PtCd2In (P4/mmm)

This crystal was modelled from PtAu2In (P4/mmm) by replacing Au by Cd.

The geometry is from PBEsol (our DFT code, 420 eV cutoff) under symmetry constraints. Values from the machine-learned potential MACE-MPA-0 follow a separate relaxation.

Computing times, on virtual CPUs of a shared Intel Xeon server
Method | k-points | One run
PBEsol (our DFT code) | 10×10×10 | 42 s on 1 CPU
r2SCAN (our DFT code) | 10×10×10 | 78 s on 1 CPU
mBEEF (VASP) | 10×10×10 | not given
HSE06 (our DFT code) | 8×8×8 | 1.8 min on 4 CPUs
HISS (our DFT code) | 8×8×8 | 1.9 min on 4 CPUs
MACE-MPA-0 | n/a | under 1 s on 1 CPU
One run is the wall time to compute the 4-atom cell from scratch, at fixed geometry with those k-points, plus any analysis of its bands, orbitals and charges, which differs between methods.

The plasma energy is the unscreened one, from the bands' slopes on the Fermi surface, which was sampled on a fine grid of its own, and not on the k-mesh. It is not the plasmon's energy, which is shifted by transitions between bands. Among metals that have been measured, Drude fits to optical data mostly come within 10% of such values for simple and noble metals. They are up to about 40% lower for transition metals and their compounds, and lower still for strongly correlated ones. The mean over directions is a root mean square. Spin-orbit coupling can matter with Pt: in tests on metals with 5d elements, it lowered the plasma energy by 5% typically and 17% at most. The resistivity is only the part that phonons cause in a perfect, ordered crystal, by the Boltzmann equation with harmonic phonons and no thermal expansion. In tests, half of 74 compounds measured 1.1 to 2 times r2SCAN's value, or 1.2 to 2.1 times PBEsol's, in part from their defects. A quarter measured more, carbides often several times as much, and a few about a third less than was computed. Spin-orbit coupling is left out, and can matter with Pt: in tests with Ta, W, Re, Ir and Pt, leaving it out put the resistivity 4 to 36% low. The mean over directions is the inverse of the mean conductivity, and is near a polycrystal's value.

Tetragonal, P4/mmm (No. 123), with a = 4.129 Å, c = 4.358 Å
In 1c (1/2, 1/2, 0)
Pt 1a (0, 0, 0)
Cd 2e (0, 1/2, 1/2)

Property | PBEsol | MACE-MPA-0
Formation energy (eV/atom) | −0.153 | −0.139
Volume per atom (Å³) | 18.57 | 19.71
Resistivity from phonons at 300 K (mean over directions), in μΩ cm | 9.9 | n/a
Drude plasma energy (mean over directions), in eV | 7.66 | n/a

It has no band gap in PBEsol. It has none in HSE06 or HISS either.

At 0 K, PBEsol finds no imaginary vibration in a supercell of 108 atoms, though r2SCAN in our DFT code finds an imaginary vibration in a supercell of 864 atoms, which may only come from too few k-points.